Relaxed structures: Al2NP

The amount of Si in strained Al2NP was varied, by putting it in place of one P atom in cells of 32 and 16 atoms. In each cell the atoms and the lattice normal to the strained plane relaxed.

Si substituting for P in Al2NP (Cm), under -2.25% of biaxial strain in the (10-10) plane (on the ordered crystal's own axes), 12.5% Si, relaxed in PBE (VASP):
32
Lattice="-0.0005 -5.643 -6.16 0.0005 -5.6847 6.1994 -6.8211 5.6639 -0.0202" pbc="T T T"
N -3.411 -2.137 -4.147
Al -6.82 -0.308 -4.089
Al -5.106 -2.571 -3.083
Al -1.7 -2.59 -3.136
P -1.703 -4.918 -3.02
P -5.118 0.747 -3.039
N -1.715 -2.199 -1.059
N -5.084 -2.091 -1.059
Al -1.624 -0.329 -1.113
N -1.737 -7.755 -1.04
Al -1.767 -5.875 -1.003
Al -5.054 -0.211 -1.023
Al -3.407 -8.249 -0.013
Al 0 -8.153 -0.025
Al -3.415 -2.586 -0.033
Al 0 -2.574 -0.003
P -3.279 0.74 0.033
Si -0.003 -10.515 0.146
P -3.544 -4.925 0.051
P 0 -4.931 0.055
N -3.41 -2.158 2.033
Al -3.384 -0.278 2.037
N 0 -7.775 2.099
Al -3.435 -5.942 2.057
Al 0.001 -5.898 2.085
N 0.001 -2.205 2.101
Al -5.121 -2.611 3.044
P -1.738 -4.928 3.122
Al -1.714 -2.591 3.097
P -5.082 0.735 3.102
N -5.107 -2.219 5.121
Al -5.199 -0.35 5.067

Si substituting for P in Al2NP (Cm), under -2.25% of biaxial strain in the (10-10) plane (on the ordered crystal's own axes), 25% Si, relaxed in PBE (VASP):
16
Lattice="3.4106 -5.6639 0.0247 -3.4106 -5.6639 0.0247 3.4106 0.0263 -6.1674" pbc="T T T"
P 3.411 -4.912 -6.133
Si 3.411 -10.473 -5.984
N 3.411 -7.745 -4.058
Al 0 -6.007 -4.056
Al 3.411 -5.872 -4.084
N 3.411 -2.206 -4.087
Al 1.726 -8.244 -3.062
Al 1.684 -2.58 -3.087
P 1.73 -10.57 -3.004
P 1.681 -4.906 -3.029
N 1.694 -2.149 -1.067
N 1.717 -7.813 -1.042
Al -1.76 -5.945 -1.042
Al 1.76 -5.945 -1.042
Al 0 -8.162 -0.007
Al 0 -2.565 -0.022
